Magnetic moments of Mn3PO4F3 (R3)

The starting structure is that of Sn3PO4F3 (R3), with Sn replaced by Mn.

Method
VASP relaxed the atoms and the lattice in PBE+U, with PBE PAW potentials (O, F, P, Mn_pv), a 520 eV cutoff, Gaussian smearing of 0.05 eV, U = 3.9 eV on Mn d and 4×4×3 k-points along the computed cell's own vectors. r2SCAN was run once at that geometry, with no U, from the same starting spins. The spins are collinear and spin–orbit coupling is left out, so no moment has an orbital part. An atom's moment is the part within a sphere round it, so the atoms' moments needn't add up to the cell's. In a test, such moments on V to Ni lay typically 0.2 to 0.4 μB from measured ordered moments. In a test, a search of spin orders like the one below ended with antiparallel spins for three in four known antiferromagnets, and with parallel ones for seven in eight ferromagnets.

Computing times, on virtual CPUs of a shared Intel Xeon server
Method | k-points | Work | Runs | Total CPU time
PBE+U (VASP) | 4×4×3 | 1 cell of 22 atoms, relaxed | 8 | 9.7 h
r2SCAN (VASP) | 4×4×3 | 1 cell of 22 atoms, fixed geometry | 1 | 3.7 h
A total includes any relaxation, mostly from another method's geometry, and further runs for band edges, spin states, other properties or references, whose cells and meshes can differ.

The atoms moved far, or the cell changed much in shape, as it relaxed. So its bonds may not be those of the starting structure. The PBE+U formation energy is against the pure elements, each relaxed by the same method but with no U on Mn. It includes the fitted corrections of Wang et al. (2021) that the Materials Project uses: −0.687 eV for each O, −0.462 eV for each F and −1.668 eV for each Mn. In a test on known compounds, such values lay typically 0.05 eV per atom from measured enthalpies, and over 0.18 in one case of ten. It doesn't show whether the crystal is stable against other compounds.

Structure
The crystal is trigonal (R3). Its 22-atom cell in fractional coordinates:
a, b, c = 7.599, 7.599, 8.324 Å; α, β, γ = 79.48°, 79.48°, 116.74°
O 0 0 0.2147
O 0.8256 0.7777 0.0486
O 0.2223 0.0479 0.4375
O 0.9521 0.1744 0.4614
O 0 0 0.7147
O 0.8256 0.7777 0.5486
O 0.2223 0.0479 0.9375
O 0.9521 0.1744 0.9614
F 0.5026 0.419 0.007
F 0.9163 0.4974 0.2583
F 0.581 0.0837 0.2165
F 0.5026 0.419 0.507
F 0.9163 0.4974 0.7583
F 0.581 0.0837 0.7165
P 0 0 0.5251
P 0 0 0.0251
Mn 0.7753 0.6535 0.3387
Mn 0.8782 0.2247 0.2263
Mn 0.3465 0.1218 0.1654
Mn 0.7753 0.6535 0.8387
Mn 0.8782 0.2247 0.7263
Mn 0.3465 0.1218 0.6654

Spin moments in μB, in the same order of atoms:
PBE+U: 0.01 0.00 0.00 0.00 −0.01 0.00 0.00 0.00 0.00 0.00 0.00 0.00 0.00 0.00 0.00 0.00 4.64 −4.64 4.64 −4.64 4.64 −4.64
r2SCAN: 0.02 −0.01 0.01 −0.01 −0.02 0.01 −0.01 0.01 0.00 0.00 0.00 0.00 0.00 0.00 0.00 0.00 4.56 −4.56 4.56 −4.56 4.56 −4.56

Results
Net spin moment of the 22-atom cell: PBE+U gives 0.00 μB, r2SCAN gives 0.00 μB
Formation energy: PBE+U gives −2.585 eV/atom
Volume: PBE+U gives 18.29 Å³ per atom

In PBE+U the state given has antiparallel spins that cancel, and a gap at the computed k-points. Its spins started with sizes of 5 μB on Mn. The cell was doubled to hold this order. The crystal was first relaxed from a start with parallel spins, and two other patterns of signs were then tried at that geometry. The lower lay 18 meV per atom of Mn below the first state, so it was relaxed in its turn and is the one given. The first had parallel spins, with a net moment of 30.00 μB for this cell. An order that wasn't tried may lie lower. The relaxation kept the symmetry of the atoms and their starting spins. Any distortions of under 0.02 Å were then averaged out.